Relaxed structures: HfCoNiSi2

In HfCoNiSi2, every Hf atom was replaced by Zr or Ta. Each began in the structure of HfCoNiSi2, and the atoms and the lattice relaxed within its symmetry.

TaCoNiSi2 (I-4m2), relaxed in r2SCAN+rVV10 (VASP):
{"group": "I-4m2", "cell": {"a": 3.549, "c": 9.908}, "sites": [["Co", "2c", 0, 0.5, 0.25], ["Ni", "2d", 0, 0.5, 0.75], ["Si", "4e", 0, 0, 0.3845], ["Ta", "2a", 0, 0, 0]]}

TaCoNiSi2 (I-4m2), held on the lattice of HfCoNiSi2, spin-polarized, relaxed in PBEsol (VASP):
{"group": "I-4m2", "cell": {"a": 3.688, "c": 9.629}, "sites": [["Co", "2c", 0, 0.5, 0.25], ["Ni", "2d", 0, 0.5, 0.75], ["Si", "4e", 0, 0, 0.3809], ["Ta", "2a", 0, 0, 0]]}
